Relaxed structures: W2Mo2S3Se5

Hydrostatic pressure was applied to W2Mo2S3Se5. The atoms and the lattice relaxed at each pressure.

W2Mo2S3Se5 (P3m1), relaxed in PBE+D3(BJ):
{"group": "P3m1", "cell": {"a": 3.229, "c": 25.018}, "sites": [["Mo", "1a", 0, 0, 0.3782], ["Mo", "1a", 0, 0, 0.8732], ["S", "1a", 0, 0, 0.1915], ["S", "1a", 0, 0, 0.6871], ["S", "1c", "2/3", "1/3", 0.4391], ["Se", "1a", 0, 0, 0.0616], ["Se", "1a", 0, 0, 0.5572], ["Se", "1c", "2/3", "1/3", 0.3101], ["Se", "1c", "2/3", "1/3", 0.8055], ["Se", "1c", "2/3", "1/3", 0.9407], ["W", "1c", "2/3", "1/3", 0.1301], ["W", "1c", "2/3", "1/3", 0.6258]]}

W2Mo2S3Se5 (P3m1), at 2 GPa, relaxed in PBE+D3(BJ):
{"group": "P3m1", "cell": {"a": 3.209, "c": 24.486}, "sites": [["Mo", "1a", 0, 0, 0.3782], ["Mo", "1a", 0, 0, 0.8731], ["S", "1a", 0, 0, 0.1931], ["S", "1a", 0, 0, 0.6886], ["S", "1c", "2/3", "1/3", 0.4406], ["Se", "1a", 0, 0, 0.0601], ["Se", "1a", 0, 0, 0.5556], ["Se", "1c", "2/3", "1/3", 0.3086], ["Se", "1c", "2/3", "1/3", 0.8039], ["Se", "1c", "2/3", "1/3", 0.9422], ["W", "1c", "2/3", "1/3", 0.1303], ["W", "1c", "2/3", "1/3", 0.6258]]}

W2Mo2S3Se5 (P3m1), at 4 GPa, relaxed in PBE+D3(BJ):
{"group": "P3m1", "cell": {"a": 3.191, "c": 24.127}, "sites": [["Mo", "1a", 0, 0, 0.3783], ["Mo", "1a", 0, 0, 0.8731], ["S", "1a", 0, 0, 0.1942], ["S", "1a", 0, 0, 0.6896], ["S", "1c", "2/3", "1/3", 0.4416], ["Se", "1a", 0, 0, 0.0591], ["Se", "1a", 0, 0, 0.5545], ["Se", "1c", "2/3", "1/3", 0.3075], ["Se", "1c", "2/3", "1/3", 0.8028], ["Se", "1c", "2/3", "1/3", 0.9432], ["W", "1c", "2/3", "1/3", 0.1304], ["W", "1c", "2/3", "1/3", 0.6258]]}

W2Mo2S3Se5 (P3m1), at 6 GPa, relaxed in PBE+D3(BJ):
{"group": "P3m1", "cell": {"a": 3.174, "c": 23.856}, "sites": [["Mo", "1a", 0, 0, 0.3783], ["Mo", "1a", 0, 0, 0.8731], ["S", "1a", 0, 0, 0.1951], ["S", "1a", 0, 0, 0.6904], ["S", "1c", "2/3", "1/3", 0.4424], ["Se", "1a", 0, 0, 0.0583], ["Se", "1a", 0, 0, 0.5536], ["Se", "1c", "2/3", "1/3", 0.3067], ["Se", "1c", "2/3", "1/3", 0.8019], ["Se", "1c", "2/3", "1/3", 0.944], ["W", "1c", "2/3", "1/3", 0.1305], ["W", "1c", "2/3", "1/3", 0.6258]]}

W2Mo2S3Se5 (P3m1), at 8 GPa, relaxed in PBE+D3(BJ):
{"group": "P3m1", "cell": {"a": 3.158, "c": 23.638}, "sites": [["Mo", "1a", 0, 0, 0.3783], ["Mo", "1a", 0, 0, 0.8731], ["S", "1a", 0, 0, 0.1958], ["S", "1a", 0, 0, 0.6911], ["S", "1c", "2/3", "1/3", 0.4431], ["Se", "1a", 0, 0, 0.0576], ["Se", "1a", 0, 0, 0.5528], ["Se", "1c", "2/3", "1/3", 0.306], ["Se", "1c", "2/3", "1/3", 0.8012], ["Se", "1c", "2/3", "1/3", 0.9447], ["W", "1c", "2/3", "1/3", 0.1305], ["W", "1c", "2/3", "1/3", 0.6258]]}
